Relaxed structures: HfZrO4

In HfZrO4, every Hf atom was replaced by Ti, Ge or Nb. Each began in the structure of HfZrO4, and the atoms and the lattice relaxed within its symmetry.

TiZrO4 (Pmn21), unstable to distortion according to a learned potential, relaxed in r2SCAN (VASP):
{"group": "Pmn2_1", "cell": {"a": 3.131, "b": 9.47, "c": 4.717}, "sites": [["O", "2a", 0, 0.0231, 0.6976], ["O", "2a", 0, 0.2092, 0.3193], ["O", "2a", 0, 0.5318, 0.699], ["O", "2a", 0, 0.7356, 0.2908], ["Ti", "2a", 0, 0.8841, 0.9966], ["Zr", "2a", 0, 0.3657, 0.9967]]}

TiZrO4 (Pmn21), unstable to distortion according to a learned potential, relaxed in PBEsol (VASP):
{"group": "Pmn2_1", "cell": {"a": 3.115, "b": 9.444, "c": 4.705}, "sites": [["O", "2a", 0, 0.0228, 0.6973], ["O", "2a", 0, 0.2094, 0.3197], ["O", "2a", 0, 0.532, 0.7004], ["O", "2a", 0, 0.7357, 0.2913], ["Ti", "2a", 0, 0.884, 0.9949], ["Zr", "2a", 0, 0.3658, 0.9964]]}

NbZrO4 (Pmn21), unstable to distortion according to a learned potential, relaxed in PBEsol (VASP):
{"group": "Pmn2_1", "cell": {"a": 3.109, "b": 9.7, "c": 4.873}, "sites": [["Nb", "2a", 0, 0.8781, 0.002], ["O", "2a", 0, 0.0215, 0.7082], ["O", "2a", 0, 0.2219, 0.3065], ["O", "2a", 0, 0.5259, 0.6881], ["O", "2a", 0, 0.7311, 0.2976], ["Zr", "2a", 0, 0.3725, 0.9976]]}

GeZrO4 (Pmn21), held on the lattice of HfZrO4, relaxed in r2SCAN (VASP):
{"group": "Pmn2_1", "cell": {"a": 3.234, "b": 9.687, "c": 4.842}, "sites": [["Ge", "2a", 0, 0.8885, 0.0095], ["O", "2a", 0, 0.021, 0.7042], ["O", "2a", 0, 0.2019, 0.3254], ["O", "2a", 0, 0.5412, 0.673], ["O", "2a", 0, 0.7448, 0.2812], ["Zr", "2a", 0, 0.3552, 0.0067]]}

GeZrO4 (Pmn21), held on the lattice of HfZrO4, relaxed in PBEsol (VASP):
{"group": "Pmn2_1", "cell": {"a": 3.22, "b": 9.667, "c": 4.832}, "sites": [["Ge", "2a", 0, 0.8874, 0.0091], ["O", "2a", 0, 0.0215, 0.7016], ["O", "2a", 0, 0.2036, 0.324], ["O", "2a", 0, 0.5394, 0.6759], ["O", "2a", 0, 0.7423, 0.2836], ["Zr", "2a", 0, 0.3574, 0.0058]]}
